Relaxed structures: ZnCN2

In ZnCN2, a fraction x of the Zn atoms was replaced by Mg. Every composition used one cell of 16 atoms with 4 of these sites, and the atoms and the lattice relaxed.

MgZn3C4N8 (C2), relaxed in PBEsol (VASP):
{"group": "C2", "cell": {"a": 10.336, "b": 8.848, "c": 5.45, "beta": 121.74}, "sites": [["C", "2a", 0, 0.6818, 0], ["C", "2b", 0, 0.3248, 0.5], ["C", "4c", 0.1833, 0.997, 0.9322], ["Mg", "2a", 0, 0.2032, 0], ["N", "4c", 0.0579, 0.6776, 0.2635], ["N", "4c", 0.0604, 0.3265, 0.357], ["N", "4c", 0.1775, 0.9401, 0.72], ["N", "4c", 0.1802, 0.0547, 0.1341], ["Zn", "2b", 0, 0.7956, 0.5], ["Zn", "4c", 0.2035, 0.5014, 0.4528]]}

MgZn3C4N8 (C2), relaxed in r2SCAN (VASP):
{"group": "C2", "cell": {"a": 10.337, "b": 8.828, "c": 5.466, "beta": 121.91}, "sites": [["C", "2a", 0, 0.6774, 0], ["C", "2b", 0, 0.3169, 0.5], ["C", "4c", 0.1844, 0.0023, 0.9357], ["Mg", "2b", 0, 0.7976, 0.5], ["N", "4c", 0.0578, 0.321, 0.3535], ["N", "4c", 0.0594, 0.6757, 0.2619], ["N", "4c", 0.1791, 0.0596, 0.1352], ["N", "4c", 0.1811, 0.9445, 0.729], ["Zn", "2a", 0, 0.2038, 0], ["Zn", "4c", 0.2028, 0.499, 0.453]]}

MgZnC2N4 (I212121), relaxed in PBEsol (VASP):
{"group": "I2_12_12_1", "cell": {"a": 5.496, "b": 8.791, "c": 8.918}, "sites": [["C", "4b", 0.25, 0.0637, 0.5], ["C", "4c", 0, 0.25, 0.8236], ["Mg", "4c", 0, 0.25, 0.2964], ["N", "8d", 0.0454, 0.0685, 0.4438], ["N", "8d", 0.2024, 0.3096, 0.8254], ["Zn", "4b", 0.25, 0.4527, 0]]}

MgZnC2N4 (I212121), relaxed in r2SCAN (VASP):
{"group": "I2_12_12_1", "cell": {"a": 5.503, "b": 8.775, "c": 8.889}, "sites": [["C", "4b", 0.25, 0.0631, 0.5], ["C", "4c", 0, 0.25, 0.8215], ["Mg", "4c", 0, 0.25, 0.2975], ["N", "8d", 0.0468, 0.0677, 0.4434], ["N", "8d", 0.202, 0.3086, 0.8234], ["Zn", "4b", 0.25, 0.4517, 0]]}

Mg3ZnC4N8 (C2), relaxed in PBEsol (VASP):
{"group": "C2", "cell": {"a": 10.466, "b": 8.835, "c": 5.545, "beta": 121.65}, "sites": [["C", "2a", 0, 0.688, 0], ["C", "2b", 0, 0.3182, 0.5], ["C", "4c", 0.1797, 0.9969, 0.9286], ["Mg", "2a", 0, 0.2017, 0], ["Mg", "4c", 0.2025, 0.5021, 0.4527], ["N", "4c", 0.0547, 0.6831, 0.2583], ["N", "4c", 0.0582, 0.3206, 0.3567], ["N", "4c", 0.1764, 0.9392, 0.723], ["N", "4c", 0.1787, 0.0551, 0.1285], ["Zn", "2b", 0, 0.798, 0.5]]}

Mg3ZnC4N8 (C2), relaxed in r2SCAN (VASP):
{"group": "C2", "cell": {"a": 10.448, "b": 8.815, "c": 5.545, "beta": 121.84}, "sites": [["C", "2a", 0, 0.6885, 0], ["C", "2b", 0, 0.3169, 0.5], ["C", "4c", 0.1815, 0.9976, 0.9303], ["Mg", "2a", 0, 0.2002, 0], ["Mg", "4c", 0.201, 0.5015, 0.4515], ["N", "4c", 0.0551, 0.6837, 0.2577], ["N", "4c", 0.0572, 0.3193, 0.356], ["N", "4c", 0.1785, 0.9407, 0.7252], ["N", "4c", 0.1801, 0.0549, 0.1296], ["Zn", "2b", 0, 0.7992, 0.5]]}

MgCN2 (I-42d), relaxed in HSE06 (VASP):
{"group": "I-42d", "cell": {"a": 9.02, "c": 5.515}, "sites": [["C", "8d", 0.0696, 0.25, 0.625], ["Mg", "8d", 0.0493, 0.75, 0.125], ["N", "16e", 0.0719, 0.193, 0.8259]]}

MgCN2 (I-42d), relaxed in r2SCAN (VASP):
{"group": "I-42d", "cell": {"a": 8.855, "c": 5.59}, "sites": [["C", "8d", 0.0654, 0.25, 0.625], ["Mg", "8d", 0.0502, 0.75, 0.125], ["N", "16e", 0.068, 0.1942, 0.8256]]}
